Relaxed structures: ScSe

Biaxial strain was applied to ScSe in the (110) plane. Positive strain is tensile. The atoms and the rest of the lattice relaxed, so that the only stress is the imposed one.

ScSe (Fm-3m), relaxed in optB88-vdW (VASP):
{"group": "Fm-3m", "cell": {"a": 5.471}, "sites": [["Sc", "4a", 0, 0, 0], ["Se", "4b", 0, 0, 0.5]]}

ScSe (Fm-3m), relaxed in r2SCAN-L (VASP):
{"group": "Fm-3m", "cell": {"a": 5.46}, "sites": [["Sc", "4a", 0, 0, 0], ["Se", "4b", 0, 0, 0.5]]}

ScSe (Fm-3m), relaxed in MS2 (VASP):
{"group": "Fm-3m", "cell": {"a": 5.451}, "sites": [["Sc", "4a", 0, 0, 0], ["Se", "4b", 0, 0, 0.5]]}

ScSe (Fm-3m), -0.75% biaxial strain in the (110) plane, relaxed in r2SCAN (our DFT code):
{"group": "Immm", "cell": {"a": 3.832, "b": 3.884, "c": 5.419}, "sites": [["Sc", "2a", 0, 0, 0], ["Se", "2c", 0, 0, 0.5]]}

ScSe (Fm-3m), -0.75% biaxial strain in the (110) plane, relaxed in PBEsol (our DFT code):
{"group": "Immm", "cell": {"a": 3.786, "b": 3.838, "c": 5.354}, "sites": [["Sc", "2a", 0, 0, 0], ["Se", "2c", 0, 0, 0.5]]}

ScSe (Fm-3m), -0.75% biaxial strain in the (110) plane, relaxed in r2SCAN-L (VASP):
{"group": "Immm", "cell": {"a": 3.832, "b": 3.884, "c": 5.419}, "sites": [["Sc", "2a", 0, 0, 0], ["Se", "2c", 0, 0, 0.5]]}

ScSe (Fm-3m), -0.75% biaxial strain in the (110) plane, relaxed in MS2 (VASP):
{"group": "Immm", "cell": {"a": 3.825, "b": 3.878, "c": 5.41}, "sites": [["Sc", "2a", 0, 0, 0], ["Se", "2c", 0, 0, 0.5]]}

ScSe (Fm-3m), -0.75% biaxial strain in the (110) plane, relaxed in HSE06 (our DFT code):
{"group": "Immm", "cell": {"a": 3.815, "b": 3.867, "c": 5.395}, "sites": [["Sc", "2a", 0, 0, 0], ["Se", "2c", 0, 0, 0.5]]}

ScSe (Fm-3m), -0.75% biaxial strain in the (110) plane, relaxed in LDA (CP2K):
{"group": "Immm", "cell": {"a": 3.75, "b": 3.8, "c": 5.303}, "sites": [["Sc", "2a", 0, 0, 0], ["Se", "2c", 0, 0, 0.5]]}

ScSe (Fm-3m), +0.75% biaxial strain in the (110) plane, relaxed in r2SCAN (our DFT code):
{"group": "Immm", "cell": {"a": 3.839, "b": 3.89, "c": 5.501}, "sites": [["Sc", "2a", 0, 0, 0], ["Se", "2c", 0, 0, 0.5]]}

ScSe (Fm-3m), +0.75% biaxial strain in the (110) plane, relaxed in PBEsol (our DFT code):
{"group": "Immm", "cell": {"a": 3.792, "b": 3.843, "c": 5.435}, "sites": [["Sc", "2a", 0, 0, 0], ["Se", "2c", 0, 0, 0.5]]}

ScSe (Fm-3m), +0.75% biaxial strain in the (110) plane, relaxed in r2SCAN-L (VASP):
{"group": "Immm", "cell": {"a": 3.838, "b": 3.89, "c": 5.501}, "sites": [["Sc", "2a", 0, 0, 0], ["Se", "2c", 0, 0, 0.5]]}

ScSe (Fm-3m), +0.75% biaxial strain in the (110) plane, relaxed in MS2 (VASP):
{"group": "Immm", "cell": {"a": 3.83, "b": 3.883, "c": 5.492}, "sites": [["Sc", "2a", 0, 0, 0], ["Se", "2c", 0, 0, 0.5]]}

ScSe (Fm-3m), +0.75% biaxial strain in the (110) plane, relaxed in HSE06 (our DFT code):
{"group": "Immm", "cell": {"a": 3.82, "b": 3.873, "c": 5.477}, "sites": [["Sc", "2a", 0, 0, 0], ["Se", "2c", 0, 0, 0.5]]}

ScSe (Fm-3m), +0.75% biaxial strain in the (110) plane, relaxed in LDA (CP2K):
{"group": "Immm", "cell": {"a": 3.755, "b": 3.806, "c": 5.383}, "sites": [["Sc", "2a", 0, 0, 0], ["Se", "2c", 0, 0, 0.5]]}

ScSe (Fm-3m), +1.5% biaxial strain in the (110) plane, relaxed in r2SCAN (our DFT code):
{"group": "Immm", "cell": {"a": 3.817, "b": 3.919, "c": 5.542}, "sites": [["Sc", "2a", 0, 0, 0], ["Se", "2c", 0, 0, 0.5]]}

ScSe (Fm-3m), +1.5% biaxial strain in the (110) plane, relaxed in PBEsol (our DFT code):
{"group": "Immm", "cell": {"a": 3.77, "b": 3.872, "c": 5.476}, "sites": [["Sc", "2a", 0, 0, 0], ["Se", "2c", 0, 0, 0.5]]}

ScSe (Fm-3m), +1.5% biaxial strain in the (110) plane, relaxed in optB88-vdW (VASP):
{"group": "Immm", "cell": {"a": 3.822, "b": 3.927, "c": 5.553}, "sites": [["Sc", "2a", 0, 0, 0], ["Se", "2c", 0, 0, 0.5]]}

ScSe (Fm-3m), +1.5% biaxial strain in the (110) plane, relaxed in r2SCAN-L (VASP):
{"group": "Immm", "cell": {"a": 3.815, "b": 3.919, "c": 5.542}, "sites": [["Sc", "2a", 0, 0, 0], ["Se", "2c", 0, 0, 0.5]]}

ScSe (Fm-3m), +1.5% biaxial strain in the (110) plane, relaxed in MS2 (VASP):
{"group": "Immm", "cell": {"a": 3.806, "b": 3.912, "c": 5.533}, "sites": [["Sc", "2a", 0, 0, 0], ["Se", "2c", 0, 0, 0.5]]}

ScSe (Fm-3m), +1.5% biaxial strain in the (110) plane, relaxed in HSE06 (our DFT code):
{"group": "Immm", "cell": {"a": 3.794, "b": 3.902, "c": 5.518}, "sites": [["Sc", "2a", 0, 0, 0], ["Se", "2c", 0, 0, 0.5]]}

ScSe (Fm-3m), +1.5% biaxial strain in the (110) plane, relaxed in LDA (CP2K):
{"group": "Immm", "cell": {"a": 3.734, "b": 3.835, "c": 5.423}, "sites": [["Sc", "2a", 0, 0, 0], ["Se", "2c", 0, 0, 0.5]]}

ScSe (Fm-3m), +1.5% biaxial strain in the (110) plane, other dimensions held, relaxed in r2SCAN (our DFT code):
{"group": "Immm", "cell": {"a": 3.861, "b": 3.919, "c": 5.542}, "sites": [["Sc", "2a", 0, 0, 0], ["Se", "2c", 0, 0, 0.5]]}

ScSe (Fm-3m), +1.5% biaxial strain in the (110) plane, other dimensions held, relaxed in PBEsol (our DFT code):
{"group": "Immm", "cell": {"a": 3.815, "b": 3.872, "c": 5.476}, "sites": [["Sc", "2a", 0, 0, 0], ["Se", "2c", 0, 0, 0.5]]}

ScSe (Fm-3m), +1.5% biaxial strain in the (110) plane, other dimensions held, relaxed in r2SCAN-L (VASP):
{"group": "Immm", "cell": {"a": 3.861, "b": 3.919, "c": 5.542}, "sites": [["Sc", "2a", 0, 0, 0], ["Se", "2c", 0, 0, 0.5]]}

ScSe (Fm-3m), +1.5% biaxial strain in the (110) plane, other dimensions held, relaxed in MS2 (VASP):
{"group": "Immm", "cell": {"a": 3.854, "b": 3.912, "c": 5.533}, "sites": [["Sc", "2a", 0, 0, 0], ["Se", "2c", 0, 0, 0.5]]}

ScSe (Fm-3m), +1.5% biaxial strain in the (110) plane, other dimensions held, relaxed in HSE06 (our DFT code):
{"group": "Immm", "cell": {"a": 3.844, "b": 3.902, "c": 5.518}, "sites": [["Sc", "2a", 0, 0, 0], ["Se", "2c", 0, 0, 0.5]]}

ScSe (Fm-3m), +1.5% biaxial strain in the (110) plane, other dimensions held, relaxed in LDA (CP2K):
{"group": "Immm", "cell": {"a": 3.778, "b": 3.835, "c": 5.423}, "sites": [["Sc", "2a", 0, 0, 0], ["Se", "2c", 0, 0, 0.5]]}
